Orthorhombic Sc3Ru2Pt from first principles

This crystal was derived from Sc3Ru2Ni (Cmmm) by replacing Ni by Pt.

How was it computed?
We optimised the atoms and lattice with plane-wave r2SCAN, keeping the symmetry. For comparison we relaxed it with PBEsol.

Computing times, on virtual CPUs of a shared AMD EPYC server
Method | k-points | One run
r2SCAN | 10×10×13 | 1.9 min on 1 CPU
PBEsol | 10×10×13 | 64 s on 1 CPU
r2SCAN+rVV10 | 10×10×13 | 73 s on 1 CPU
HSE06 | 8×8×11 | 60 s on 8 CPUs
One run is the wall time to compute the 6-atom cell from scratch, at fixed geometry with those k-points, plus any analysis of its bands, orbitals and charges, which differs between methods.

The plasma energy is the unscreened one, from the bands' slopes on the Fermi surface, which was sampled on a fine grid of its own, and not on the k-mesh. It is not the plasmon's energy, which is shifted by transitions between bands. Among metals that have been measured, Drude fits to optical data mostly come within 10% of such values for simple and noble metals. They are up to about 40% lower for transition metals and their compounds, and lower still for strongly correlated ones. The mean over directions is a root mean square. Spin-orbit coupling can matter with Pt: in tests on metals with 5d elements, it lowered the plasma energy by 5% typically and 17% at most. The resistivity is only the part that phonons cause in a perfect, ordered crystal, by the Boltzmann equation with harmonic phonons and no thermal expansion. In tests, half of 74 compounds measured 1.1 to 2 times r2SCAN's value, or 1.2 to 2.1 times PBEsol's, in part from their defects. A quarter measured more, carbides often several times as much, and a few about a third less than was computed. Spin-orbit coupling is left out, and can matter with Pt: in tests with Ta, W, Re, Ir and Pt, leaving it out put the resistivity 4 to 36% low. The mean over directions is the inverse of the mean conductivity, and is near a polycrystal's value.

Where are the atoms?
The crystal is orthorhombic (Cmmm). Its primitive cell in extended XYZ format, in Å:
6
Lattice="2.268 -6.7574 0 2.268 6.7574 0 0 0 3.2537" pbc="T T T"
Sc 0 0 0
Sc 2.268 -2.313 0
Sc 2.268 2.313 0
Pt 2.268 0 1.627
Ru 2.268 -4.524 1.627
Ru 2.268 4.524 1.627

What does the calculation predict?
Method | Formation energy (eV/atom) | Volume per atom (Å³) | Resistivity from phonons at 300 K (mean over directions), in μΩ cm | Drude plasma energy (mean over directions), in eV
r2SCAN | −0.921 | 16.62 | 5.46 | 5.59
PBEsol | −0.818 | 16.22 | 5.23 | 5.47

It has no band gap in r2SCAN. It has none in HSE06 either.

What is known of its stability?
At 0 K, r2SCAN finds no imaginary vibration in a supercell of 216 atoms.